Relaxed structures: Ga5PAs4

In Ga5PAs4, every P atom was replaced by N or Sb. Each began in the structure of Ga5PAs4, and the atoms and the lattice relaxed within its symmetry.

Ga5PAs4 (R3m), relaxed in LDA (SIESTA):
{"group": "R3m", "cell": {"a": 3.963, "c": 48.526}, "sites": [["As", "3a", 0, 0, 0.1512], ["As", "3a", 0, 0, 0.3496], ["As", "3a", 0, 0, 0.7504], ["As", "3a", 0, 0, 0.9489], ["Ga", "3a", 0, 0, 0.2016], ["Ga", "3a", 0, 0, 0.4], ["Ga", "3a", 0, 0, 0.5984], ["Ga", "3a", 0, 0, 0.8008], ["Ga", "3a", 0, 0, 0.9992], ["P", "3a", 0, 0, 0.5499]]}

Ga5NAs4 (R3m), unstable to distortion according to a learned potential, relaxed in LDA (SIESTA):
{"group": "R3m", "cell": {"a": 3.854, "c": 47.168}, "sites": [["As", "3a", 0, 0, 0.0553], ["As", "3a", 0, 0, 0.2479], ["As", "3a", 0, 0, 0.6517], ["As", "3a", 0, 0, 0.8444], ["Ga", "3a", 0, 0, 0.004], ["Ga", "3a", 0, 0, 0.1962], ["Ga", "3a", 0, 0, 0.4083], ["Ga", "3a", 0, 0, 0.6001], ["Ga", "3a", 0, 0, 0.7926], ["N", "3a", 0, 0, 0.4493]]}

Ga5SbAs4 (R3m), relaxed in LDA (SIESTA):
{"group": "R3m", "cell": {"a": 4.06, "c": 49.74}, "sites": [["As", "3a", 0, 0, 0.1476], ["As", "3a", 0, 0, 0.3508], ["As", "3a", 0, 0, 0.7492], ["As", "3a", 0, 0, 0.9523], ["Ga", "3a", 0, 0, 0.0016], ["Ga", "3a", 0, 0, 0.1966], ["Ga", "3a", 0, 0, 0.4], ["Ga", "3a", 0, 0, 0.6031], ["Ga", "3a", 0, 0, 0.7984], ["Sb", "3a", 0, 0, 0.5503]]}
